Crystal record: Hf2ZrNi3Si3 (P21/m)

The starting structure is that of HfPdGe (P21/m), with Pd replaced by Ni, Ge replaced by Si, and the Hf on one of its sites replaced by Zr.

VASP relaxed the atoms and the lattice in PBE, with PBE PAW potentials (Si, Ni_pv, Zr_sv, Hf_pv), a 520 eV cutoff, Gaussian smearing of 0.1 eV and 4×7×3 k-points along the computed cell's own vectors. The spins are collinear and spin–orbit coupling is left out, so no moment has an orbital part. An atom's moment is the part within a sphere round it, so the atoms' moments needn't add up to the cell's.

Computing times, on virtual CPUs of a shared server
Method | k-points | Work | Runs | Total CPU time
PBE (VASP) | 4×7×3 | 1 cell of 18 atoms, relaxed | 7 | 5.6 h
A total includes any relaxation, mostly from another method's geometry, and further runs for band edges, spin states, other properties or references, whose cells and meshes can differ.

The PBE formation energy is against the pure elements, each relaxed by the same method, and has no fitted corrections. In a test on known compounds, such values lay typically 0.05 eV per atom from measured enthalpies, and over 0.18 in one case of ten. It doesn't show whether the crystal is stable against other compounds.

Net spin moment of the 18-atom cell: PBE gives 0.00 μB
Formation energy: PBE gives −0.892 eV/atom
Volume: PBE gives 14.75 Å³ per atom

In PBE the state given has no atom with a moment of 0.1 μB or more, and no gap or one of under 0.1 eV. Its spins started with sizes of 1.5 μB on Ni. The crystal was first relaxed from a start with parallel spins, and two other patterns of signs were then tried at that geometry. Both ended with much the same moments as the first. An order that wasn't tried may lie lower. The relaxation kept the symmetry of the atoms and their starting spins. Any distortions of under 0.02 Å were then averaged out.

The crystal is monoclinic (P21/m). Its 18-atom cell in extended XYZ format, in Å:
18
Lattice="6.3708 0 0.0145 0 3.8293 0 0.0093 0 10.8828" pbc="T T T"
Si 4.929 2.872 4.623
Si 1.451 0.957 6.274
Si 1.757 2.872 2.693
Si 4.624 0.957 8.205
Si 1.471 2.872 9.908
Si 4.909 0.957 0.99
Ni 6.337 0.957 9.921
Ni 0.044 2.872 0.976
Ni 5.464 0.957 5.907
Ni 0.916 2.872 4.991
Ni 2.245 0.957 8.668
Ni 4.135 2.872 2.229
Zr 3.291 2.872 6.816
Zr 3.09 0.957 4.081
Hf 4.205 2.872 10.08
Hf 2.175 0.957 0.817
Hf 0.084 2.872 7.655
Hf 6.296 0.957 3.242

Spin moments in μB, in the same order of atoms:
PBE: 0.00 0.00 0.00 0.00 0.00 0.00 0.00 0.00 0.00 0.00 0.00 0.00 0.00 0.00 0.00 0.00 0.00 0.00